Relaxed structures: Sr2Ir3AgGe4

One point defect at a time was put into Sr2Ir3AgGe4: Ge vacancy (site 1 of 3); Ir vacancy (4-fold site). The perfect cell has 30 atoms. Its lattice was held, and the atoms relaxed.

Sr2Ir3AgGe4 (C222), relaxed in r2SCAN:
{"group": "C222", "cell": {"a": 6.181, "b": 6.184, "c": 10.171}, "sites": [["Ag", "2b", 0, 0.5, 0], ["Ge", "2c", 0, 0.5, 0.5], ["Ge", "2d", 0, 0, 0.5], ["Ge", "4k", 0.25, 0.25, 0.8653], ["Ir", "2a", 0, 0, 0], ["Ir", "4k", 0.25, 0.25, 0.6218], ["Sr", "4k", 0.25, 0.25, 0.2558]]}

Sr2Ir3AgGe4 (C222), relaxed in PBEsol:
{"group": "C222", "cell": {"a": 6.116, "b": 6.123, "c": 10.183}, "sites": [["Ag", "2b", 0, 0.5, 0], ["Ge", "2c", 0, 0.5, 0.5], ["Ge", "2d", 0, 0, 0.5], ["Ge", "4k", 0.25, 0.25, 0.865], ["Ir", "2a", 0, 0, 0], ["Ir", "4k", 0.25, 0.25, 0.6229], ["Sr", "4k", 0.25, 0.25, 0.256]]}

A neutral Ge vacancy (site 1 of 3) in Sr2Ir3AgGe4 (C222), 30-atom cell, relaxed in r2SCAN:
{"group": "C222", "cell": {"a": 6.184, "b": 18.544, "c": 10.171}, "sites": [["Ag", "2a", 0, 0, 0], ["Ag", "4g", 0, 0.3344, 0], ["Ge", "2c", 0, 0.5, 0.5], ["Ge", "4h", 0, 0.162, 0.5], ["Ge", "4h", 0, 0.3323, 0.5], ["Ge", "4k", 0.25, 0.25, 0.1353], ["Ge", "8l", 0.2495, 0.0827, 0.8645], ["Ir", "2b", 0, 0.5, 0], ["Ir", "4g", 0, 0.1667, 0], ["Ir", "4k", 0.25, 0.25, 0.3799], ["Ir", "8l", 0.2402, 0.4149, 0.6214], ["Sr", "4k", 0.25, 0.25, 0.7445], ["Sr", "8l", 0.2454, 0.0816, 0.2602]]}

A neutral Ge vacancy (site 1 of 3) in Sr2Ir3AgGe4 (C222), 30-atom cell, relaxed in PBEsol:
{"group": "C222", "cell": {"a": 6.123, "b": 18.349, "c": 10.183}, "sites": [["Ag", "2a", 0, 0, 0], ["Ag", "4g", 0, 0.3338, 0], ["Ge", "2c", 0, 0.5, 0.5], ["Ge", "4h", 0, 0.1621, 0.5], ["Ge", "4h", 0, 0.3338, 0.5], ["Ge", "4k", 0.25, 0.25, 0.1366], ["Ge", "8l", 0.2495, 0.0831, 0.8642], ["Ir", "2b", 0, 0.5, 0], ["Ir", "4g", 0, 0.1667, 0], ["Ir", "4k", 0.25, 0.25, 0.3803], ["Ir", "8l", 0.245, 0.4167, 0.6218], ["Sr", "4k", 0.25, 0.25, 0.743], ["Sr", "8l", 0.2471, 0.0818, 0.2596]]}

A neutral Ir vacancy (4-fold site) in Sr2Ir3AgGe4 (C222), 30-atom cell, relaxed in r2SCAN:
{"group": "C222", "cell": {"a": 6.184, "b": 18.544, "c": 10.171}, "sites": [["Ag", "2b", 0, 0.5, 0], ["Ag", "4g", 0, 0.1676, 0], ["Ge", "2c", 0, 0.5, 0.5], ["Ge", "2d", 0, 0, 0.5], ["Ge", "4h", 0, 0.1647, 0.5], ["Ge", "4h", 0, 0.336, 0.5], ["Ge", "4k", 0.25, 0.25, 0.859], ["Ge", "8l", 0.228, 0.4088, 0.139], ["Ir", "4g", 0, 0.3299, 0], ["Ir", "4k", 0.25, 0.25, 0.6159], ["Ir", "8l", 0.2476, 0.4176, 0.3774], ["Sr", "4k", 0.25, 0.25, 0.2621], ["Sr", "8l", 0.2398, 0.0816, 0.7505]]}

A neutral Ir vacancy (4-fold site) in Sr2Ir3AgGe4 (C222), 30-atom cell, relaxed in PBEsol:
{"group": "C222", "cell": {"a": 6.123, "b": 18.349, "c": 10.183}, "sites": [["Ag", "2b", 0, 0.5, 0], ["Ag", "4g", 0, 0.1683, 0], ["Ge", "2c", 0, 0.5, 0.5], ["Ge", "2d", 0, 0, 0.5], ["Ge", "4h", 0, 0.1648, 0.5], ["Ge", "4h", 0, 0.3357, 0.5], ["Ge", "4k", 0.25, 0.25, 0.8592], ["Ge", "8l", 0.232, 0.4099, 0.1376], ["Ir", "4g", 0, 0.3305, 0], ["Ir", "4k", 0.25, 0.25, 0.6174], ["Ir", "8l", 0.2484, 0.4177, 0.376], ["Sr", "4k", 0.25, 0.25, 0.2616], ["Sr", "8l", 0.2421, 0.0821, 0.7496]]}
